Relaxed structures: Cu2AlBSe4

Films of Cu2AlBSe4 with (100) faces were cut to different thicknesses. Each has the bulk's composition, and bare surfaces. The in-plane lattice was held at the bulk's, and all atoms relaxed.

Cu2AlBSe4 (I-4), relaxed in HSE06:
{"group": "I-4", "cell": {"a": 5.465, "c": 10.395}, "sites": [["Al", "2b", 0, 0, 0.5], ["B", "2c", 0, 0.5, 0.25], ["Cu", "2a", 0, 0, 0], ["Cu", "2d", 0, 0.5, 0.75], ["Se", "8g", 0.2199, 0.721, 0.3644]]}

The (100) surface of Cu2AlBSe4 (I-4), 5.4 Å film, relaxed in HSE06:
16
Lattice="10.3948 0 0 0 5.4682 0 0 0 18.137" pbc="T T F"
Se 8.249 0.852 6.01
Se 6.039 3.982 6.978
B 7.759 4.738 7.066
Al 9.873 1.784 7.39
Se 1.741 1.752 7.808
Se 9.309 4.044 8.177
Cu 3.118 5.46 8.337
Cu 5.886 2.609 8.917
Cu 0.688 0.125 9.22
Cu 8.315 2.742 9.8
Se 4.112 4.159 9.96
Se 6.938 0.982 10.329
Al 4.676 0.95 10.747
B 2.562 3.464 11.071
Se 0.842 4.221 11.159
Se 3.052 1.882 12.127

The (100) surface of Cu2AlBSe4 (I-4), 5.4 Å film, relaxed in PBEsol:
16
Lattice="10.4418 0 0 0 5.3736 0 0 0 18.137" pbc="T T F"
Se 8.347 0.891 6.036
Se 6.15 3.872 6.979
B 7.84 4.705 7.099
Al 9.868 1.705 7.614
Se 1.742 1.842 7.963
Se 9.361 4.065 8.276
Cu 3.061 0.124 8.55
Cu 5.84 2.561 8.916
Cu 0.619 0.126 9.221
Cu 8.282 2.563 9.587
Se 4.141 3.996 9.861
Se 6.963 0.844 10.174
Al 4.647 0.982 10.523
B 2.619 3.355 11.038
Se 0.929 4.188 11.158
Se 3.126 1.795 12.101

The (100) surface of Cu2AlBSe4 (I-4), 5.4 Å film, relaxed in r2SCAN:
16
Lattice="10.4429 0 0 0 5.4243 0 0 0 18.137" pbc="T T F"
Se 8.326 0.884 6.011
Se 6.096 3.953 7.019
B 7.81 4.735 7.061
Al 9.889 1.718 7.533
Se 1.76 1.773 7.819
Se 9.364 4.052 8.182
Cu 3.113 0.117 8.545
Cu 5.857 2.617 8.981
Cu 0.636 0.095 9.157
Cu 8.334 2.596 9.592
Se 4.142 4.084 9.955
Se 6.981 0.94 10.318
Al 4.668 0.995 10.604
B 2.588 3.401 11.076
Se 0.875 4.184 11.118
Se 3.105 1.829 12.126

The (100) surface of Cu2AlBSe4 (I-4), 8.1 Å film, relaxed in HSE06:
24
Lattice="10.3948 0 0 0 5.4682 0 0 0 20.8251" pbc="T T F"
Se 6.727 4.503 6.072
Se 9.162 1.242 6.848
B 7.489 0.328 7.201
Cu 5.687 3.242 7.674
Cu 2.461 5.356 8.469
Se 6.387 1.228 8.715
Se 1.608 1.884 8.918
Al 9.54 1.884 9.076
Se 3.964 3.876 9.207
Se 9.141 4.197 9.405
Cu 0.669 0 10.413
Al 5.264 0 10.413
B 2.748 2.734 10.413
Cu 7.319 2.734 10.413
Se 9.141 1.271 11.42
Se 3.964 1.592 11.618
Al 9.54 3.585 11.749
Se 1.608 3.585 11.907
Se 6.387 4.24 12.11
Cu 2.461 0.113 12.357
Cu 5.687 2.226 13.151
B 7.489 5.14 13.624
Se 9.162 4.226 13.977
Se 6.727 0.965 14.753

The (100) surface of Cu2AlBSe4 (I-4), 8.1 Å film, relaxed in PBEsol:
24
Lattice="10.4418 0 0 0 5.3736 0 0 0 20.8251" pbc="T T F"
Se 6.771 4.348 6.159
Se 9.203 1.265 6.81
B 7.571 0.306 7.22
Cu 5.809 3.231 7.876
Cu 2.392 5.257 8.69
Se 6.483 1.211 8.751
Se 1.571 1.896 8.89
Al 9.537 1.764 9.092
Se 3.962 3.793 9.18
Se 9.182 4.134 9.322
Cu 0.565 0 10.413
Al 5.274 0 10.413
B 2.729 2.687 10.413
Cu 7.436 2.687 10.413
Se 9.182 1.239 11.503
Se 3.962 1.581 11.646
Al 9.537 3.61 11.733
Se 1.571 3.478 11.935
Cu 2.392 0.116 12.135
Se 6.483 4.163 12.074
Cu 5.809 2.143 12.949
B 7.571 5.067 13.605
Se 9.203 4.108 14.015
Se 6.771 1.026 14.666

The (100) surface of Cu2AlBSe4 (I-4), 8.1 Å film, relaxed in r2SCAN:
24
Lattice="10.4429 0 0 0 5.4243 0 0 0 20.8251" pbc="T T F"
Se 6.718 4.455 6.106
Se 9.193 1.251 6.82
B 7.523 0.34 7.191
Cu 5.755 3.234 7.767
Cu 2.399 5.29 8.613
Se 6.453 1.239 8.751
Se 1.612 1.894 8.881
Al 9.596 1.833 9.067
Se 3.978 3.851 9.19
Se 9.213 4.16 9.371
Cu 0.624 0 10.413
Al 5.286 0 10.413
B 2.758 2.712 10.413
Cu 7.432 2.712 10.413
Se 9.213 1.264 11.454
Se 3.978 1.574 11.635
Al 9.596 3.591 11.758
Se 1.612 3.53 11.944
Se 6.453 4.186 12.074
Cu 2.399 0.134 12.212
Cu 5.755 2.19 13.058
B 7.523 5.085 13.634
Se 9.193 4.174 14.005
Se 6.718 0.97 14.719

The (100) surface of Cu2AlBSe4 (I-4), 10.8 Å film, relaxed in HSE06:
32
Lattice="10.3948 0 0 0 5.4682 0 0 0 23.5132" pbc="T T F"
Se 6.79 4.067 6.022
Se 9.368 0.784 6.376
B 8.239 4.754 6.981
Cu 5.714 3.005 7.768
Al 9.106 1.628 8.526
Cu 2.46 5.384 8.57
Se 8.994 4.044 8.773
Se 6.578 1.149 8.908
Se 1.365 1.815 9.005
Se 3.924 3.809 9.231
Cu 0.047 0.028 10.092
B 2.589 2.705 10.435
Cu 7.646 2.776 10.396
Al 5.215 0.037 10.464
Se 1.365 3.978 11.52
Se 3.759 1.521 11.697
Se 8.956 1.214 11.816
Se 6.563 4.224 11.993
Al 0.017 2.697 13.049
B 7.786 0.029 13.078
Cu 2.448 5.426 13.117
Cu 5.245 2.706 13.422
Se 9.121 4.394 14.283
Se 6.563 0.919 14.508
Se 1.38 1.585 14.606
Se 3.797 4.158 14.74
Cu 7.657 2.818 14.944
Al 3.908 1.106 14.987
Cu 0.517 5.198 15.746
B 3.042 3.448 16.532
Se 4.171 1.95 17.137
Se 1.592 4.135 17.491

The (100) surface of Cu2AlBSe4 (I-4), 10.8 Å film, relaxed in PBEsol:
32
Lattice="10.4418 0 0 0 5.3736 0 0 0 23.5132" pbc="T T F"
Se 6.789 3.991 6.154
Se 9.387 0.82 6.412
B 8.284 4.696 7.048
Cu 5.807 3.026 7.976
Al 9.126 1.512 8.626
Se 9.075 3.985 8.825
Cu 2.457 5.313 8.787
Se 6.57 1.075 8.898
Se 1.37 1.839 9.04
Se 3.942 3.73 9.253
Cu 0.093 0.035 10.098
Cu 7.666 2.715 10.312
Al 5.21 0.039 10.511
B 2.606 2.675 10.488
Se 1.39 3.983 11.551
Se 8.983 1.183 11.731
Se 3.762 1.504 11.782
Se 6.611 4.077 11.962
B 7.826 0.011 13.025
Al 10.431 2.648 13.002
Cu 2.445 5.346 13.201
Cu 5.314 2.651 13.415
Se 9.162 4.33 14.26
Se 6.591 0.848 14.473
Se 1.349 1.612 14.615
Cu 7.678 2.747 14.726
Se 3.854 4.075 14.688
Al 3.905 1.175 14.887
Cu 0.587 5.035 15.538
B 3.063 3.365 16.465
Se 4.166 1.867 17.101
Se 1.568 4.07 17.36

The (100) surface of Cu2AlBSe4 (I-4), 10.8 Å film, relaxed in r2SCAN:
32
Lattice="10.4429 0 0 0 5.4243 0 0 0 23.5132" pbc="T T F"
Se 6.781 4.035 6.081
Se 9.375 0.809 6.376
B 8.265 4.73 6.991
Cu 5.743 3.016 7.851
Al 9.141 1.577 8.564
Cu 2.469 5.36 8.663
Se 9.05 4.019 8.794
Se 6.584 1.145 8.919
Se 1.378 1.826 9.008
Se 3.946 3.79 9.223
Cu 0.072 0.037 10.059
Cu 7.719 2.734 10.365
Al 5.237 0.034 10.48
B 2.608 2.698 10.45
Se 1.384 3.992 11.537
Se 3.791 1.517 11.724
Se 9.013 1.195 11.789
Se 6.605 4.145 11.976
Al 0.015 2.679 13.034
B 7.83 0.014 13.063
Cu 2.497 5.402 13.148
Cu 5.294 2.675 13.454
Se 9.167 4.347 14.29
Se 6.6 0.886 14.505
Se 1.363 1.567 14.594
Se 3.828 4.118 14.72
Al 3.919 1.135 14.949
Cu 7.69 2.777 14.85
Cu 0.521 5.12 15.662
B 3.044 3.407 16.522
Se 4.154 1.903 17.138
Se 1.559 4.101 17.432

The (100) surface of Cu2AlBSe4 (I-4), 13.4 Å film, relaxed in HSE06:
40
Lattice="10.3948 0 0 0 5.4682 0 0 0 26.2012" pbc="T T F"
Se 6.77 4.101 6.008
Se 9.372 0.784 6.335
B 8.231 4.772 6.96
Cu 5.703 3.012 7.741
Al 9.143 1.657 8.476
Cu 2.429 5.37 8.53
Se 8.996 4.058 8.752
Se 6.62 1.2 8.91
Se 1.344 1.81 8.967
Se 3.907 3.808 9.195
Cu 0.065 0.005 10.069
Al 5.23 0.043 10.407
B 2.572 2.693 10.402
Cu 7.726 2.751 10.438
Se 1.366 3.958 11.536
Se 3.714 1.48 11.616
Se 9.037 1.171 11.87
Se 6.6 4.264 11.943
Cu 2.494 0 13.101
B 7.815 0 13.101
Cu 5.14 2.734 13.101
Al 10.392 2.734 13.101
Se 6.6 1.204 14.259
Se 9.037 4.297 14.332
Se 3.714 3.988 14.586
Se 1.366 1.51 14.665
Cu 7.726 2.717 15.763
B 2.572 2.775 15.8
Al 5.23 5.425 15.795
Cu 0.065 5.463 16.132
Se 3.907 1.661 17.006
Se 1.344 3.658 17.234
Se 6.62 4.268 17.291
Se 8.996 1.41 17.45
Cu 2.429 0.098 17.671
Al 9.143 3.812 17.725
Cu 5.703 2.456 18.46
B 8.231 0.696 19.241
Se 9.372 4.684 19.866
Se 6.77 1.367 20.193

The (100) surface of Cu2AlBSe4 (I-4), 13.4 Å film, relaxed in PBEsol:
40
Lattice="10.4418 0 0 0 5.3736 0 0 0 26.2012" pbc="T T F"
Se 6.757 4.056 6.157
Se 9.387 0.825 6.409
B 8.257 4.73 7.065
Cu 5.762 3.024 7.925
Al 9.174 1.556 8.614
Cu 2.415 5.286 8.739
Se 9.063 4.01 8.841
Se 6.629 1.168 8.946
Se 1.353 1.826 9.005
Se 3.924 3.733 9.225
Cu 0.101 0.024 10.101
Cu 7.777 2.7 10.425
Al 5.237 0.042 10.463
B 2.595 2.652 10.453
Se 1.38 3.944 11.56
Se 3.729 1.463 11.696
Se 9.076 1.148 11.839
Se 6.646 4.146 11.955
Cu 2.496 0 13.101
B 7.851 0 13.101
Cu 5.186 2.687 13.101
Al 10.44 2.687 13.101
Se 6.646 1.228 14.246
Se 9.076 4.226 14.362
Se 3.729 3.911 14.505
Se 1.38 1.43 14.641
B 2.595 2.721 15.748
Al 5.237 5.332 15.738
Cu 7.777 2.674 15.776
Cu 0.101 5.35 16.1
Se 3.924 1.641 16.976
Se 1.353 3.547 17.196
Se 6.629 4.206 17.255
Se 9.063 1.364 17.361
Cu 2.415 0.087 17.462
Al 9.174 3.817 17.588
Cu 5.762 2.35 18.276
B 8.257 0.644 19.136
Se 9.387 4.548 19.792
Se 6.757 1.318 20.044

The (100) surface of Cu2AlBSe4 (I-4), 13.4 Å film, relaxed in r2SCAN:
40
Lattice="10.4429 0 0 0 5.4243 0 0 0 26.2012" pbc="T T F"
Se 6.754 4.081 6.074
Se 9.372 0.819 6.348
B 8.249 4.757 6.979
Cu 5.728 3.026 7.827
Al 9.18 1.607 8.533
Cu 2.433 5.335 8.634
Se 9.052 4.036 8.777
Se 6.626 1.207 8.938
Se 1.363 1.816 8.974
Se 3.932 3.787 9.202
Cu 0.081 0.022 10.045
Al 5.249 0.045 10.432
B 2.596 2.677 10.426
Cu 7.808 2.722 10.418
Se 1.37 3.96 11.547
Se 3.739 1.469 11.662
Se 9.09 1.165 11.856
Se 6.645 4.202 11.935
Cu 2.499 0 13.101
B 7.853 0 13.101
Al 0.005 2.712 13.101
Cu 5.188 2.712 13.101
Se 6.645 1.222 14.266
Se 9.09 4.26 14.346
Se 3.739 3.955 14.539
Se 1.37 1.464 14.655
B 2.596 2.748 15.776
Cu 7.808 2.702 15.783
Al 5.249 5.379 15.769
Cu 0.081 5.403 16.156
Se 3.932 1.638 16.999
Se 1.363 3.608 17.227
Se 6.626 4.217 17.263
Se 9.052 1.389 17.424
Cu 2.433 0.09 17.567
Al 9.18 3.817 17.669
Cu 5.728 2.398 18.375
B 8.249 0.668 19.222
Se 9.372 4.605 19.853
Se 6.754 1.343 20.127
